Orthorhombic KLiNb2O6 from first principles

This crystal was derived from KNbO3 (Amm2) by making a 1 + 1 superlattice of K and Rb (100) planes, then replacing Rb by Li.

The geometry is from HSE06 (VASP, 520 eV cutoff) under symmetry constraints. Values from r2SCAN (VASP) and the machine-learned potential SevenNet-l3i5 follow a separate relaxation.

Computing times, on virtual CPUs of a shared Intel Xeon server
Method | k-points | One run
HSE06 (VASP) | 4×4×2 | not given
r2SCAN (VASP) | 6×6×3 | not given
rSCAN (GPAW) | 6×6×3 | 7 min on 2 CPUs
MS0 (VASP) | 6×6×3 | not given
SCAN0 (VASP) | 3×3×2 | not given
SevenNet-l3i5 | n/a | under 1 s on 1 CPU
One run is the wall time to compute the 10-atom cell from scratch, at fixed geometry with those k-points, plus any analysis of its bands, orbitals and charges, which differs between methods. Semilocal runs correct the energies, forces and stresses of HSE06 (VASP) for a coarse k-mesh, and a single run's time leaves them out.

A machine-learned potential finds that this structure, once disturbed, distorts and gains at least 25 meV per atom. The HSE06 k-mesh is coarse, which can put its gap about 0.05 eV off.

Property | HSE06 | r2SCAN | SevenNet-l3i5
Band gap (eV) | 3.77 | 2.69 | n/a
Formation energy (eV/atom) | −2.636 | −2.784 | −2.417
Volume per atom (Å³) | 12.60 | 12.70 | 13.35
Harmonic-mean electron mass (m_e) | n/a | 0.577 | n/a
Harmonic-mean hole mass (m_e) | n/a | 1.58 | n/a
Highest TO phonon at Γ (cm⁻¹) | n/a | n/a | 822

In HSE06 the gap is indirect; the valence edge is mainly O p; the conduction edge is mainly Nb d. SCAN0 typically makes a semiconductor's gap 0.7 eV too wide. The hybrid SCAN0 in the program VASP disagrees on the band gap, giving 4.83 eV.

At 0 K, PBEsol in the program VASP finds it unstable, with imaginary vibration at the zone centre (down to 175i cm⁻¹).

The crystal is orthorhombic (Amm2). Its primitive cell in POSCAR format:
KLiNb2O6
1.0
4.0208 -0.0516 0
-0.0633 4.0207 0
0 0 7.7966
O Li K Nb
6 1 1 2
Direct
0.4536 0.5464 0
0.475 0.525 0.5
0.9712 0.5335 0.2415
0.9712 0.5335 0.7585
0.4665 0.0288 0.2415
0.4665 0.0288 0.7585
0.1251 0.8749 0
0.9967 0.0033 0.5
0.5142 0.4858 0.2463
0.5142 0.4858 0.7537

Nb has 6 O at 1.84 to 2.20 Å.